Crystal record: Pt4Se3S (I-42m)

Pt4Se3S was derived from PtS (P42/mmc) by replacing 75% of the S by Se in an ordered pattern.

Method
The geometry is from r2SCAN (our DFT code, 500 eV cutoff) under symmetry constraints. Values from the hybrid HSE06 (our DFT code) and PBEsol (our DFT code) follow a separate relaxation.

Computing times, on virtual CPUs of a shared AMD EPYC server
Method | k-points | One run
r2SCAN (our DFT code) | 8×8×8 | 2.4 min on 1 CPU
PBEsol (our DFT code) | 8×8×8 | 68 s on 1 CPU
r2SCAN+rVV10 (VASP) | 8×8×8 | not given
HISS (our DFT code) | 3×3×3 | 74 s on 1 CPU
HSE06 (our DFT code) | 3×3×3 | 72 s on 1 CPU
One run is the wall time to compute the 8-atom cell from scratch, at fixed geometry with those k-points, plus any analysis of its bands, orbitals and charges, which differs between methods. Semilocal runs correct the energies, forces and stresses of HISS (our DFT code) and HSE06 (our DFT code) for a coarse k-mesh, and a single run's time leaves them out.

Spin-orbit coupling is left out of the properties listed below, though the crystal holds Pt. The formation energy's elemental references include the S8 molecule. The HSE06 k-mesh is coarse, which can put its gap about 0.05 eV off.

Properties
Band gap (eV): r2SCAN gives 0.38, HSE06 gives 1.21, PBEsol gives 0.13
Formation energy (eV/atom): r2SCAN gives −0.410, HSE06 gives −0.537, PBEsol gives −0.298
Volume per atom (Å³): r2SCAN gives 20.88, HSE06 gives 20.85, PBEsol gives 20.51
Bulk modulus (GPa): PBEsol gives 126

In r2SCAN the gap is nearly direct in this ordered cell; the valence edge is mainly Se p and Pt d; the conduction edge is mainly Pt d. The hybrid HISS in our DFT code disagrees on the band gap, giving 1.91 eV. The tight-binding model GFN1-xTB has no result, as its cell changes shape by over a third as it relaxes.

Stability
At 0 K, r2SCAN finds no imaginary vibration at the zone centre. Its r2SCAN energy of mixing from PtS and PtSe in the P42/mmc structure is +15 meV/atom.

Structure
The crystal is tetragonal (I-42m). Its primitive cell in fractional coordinates:
a, b, c = 5.126, 5.126, 7.318 Å; α, β, γ = 110.5°, 110.5°, 90°
Se 0.1275 0.1275 0.2549
Se 0.6225 0.6225 0.2451
Se 0.375 0.375 0.75
S 0.875 0.875 0.75
Pt 0.2423 0.7526 0.9949
Pt 0.7526 0.2423 0.9949
Pt 0.9974 0.9974 0.5051
Pt 0.5077 0.5077 0.5051